Relaxed structures: HfSnO4

In HfSnO4, every Sn atom was replaced by Ti, Ge or Nb. Each began in the structure of HfSnO4, and the atoms and the lattice relaxed within its symmetry.

HfTiO4 (P-4m2), held on the lattice of HfSnO4, relaxed in PBEsol (VASP):
{"group": "P-4m2", "cell": {"a": 3.558, "c": 5.299}, "sites": [["Hf", "1c", 0.5, 0.5, 0.5], ["O", "2g", 0, 0.5, 0.1608], ["O", "2g", 0, 0.5, 0.6791], ["Ti", "1a", 0, 0, 0]]}
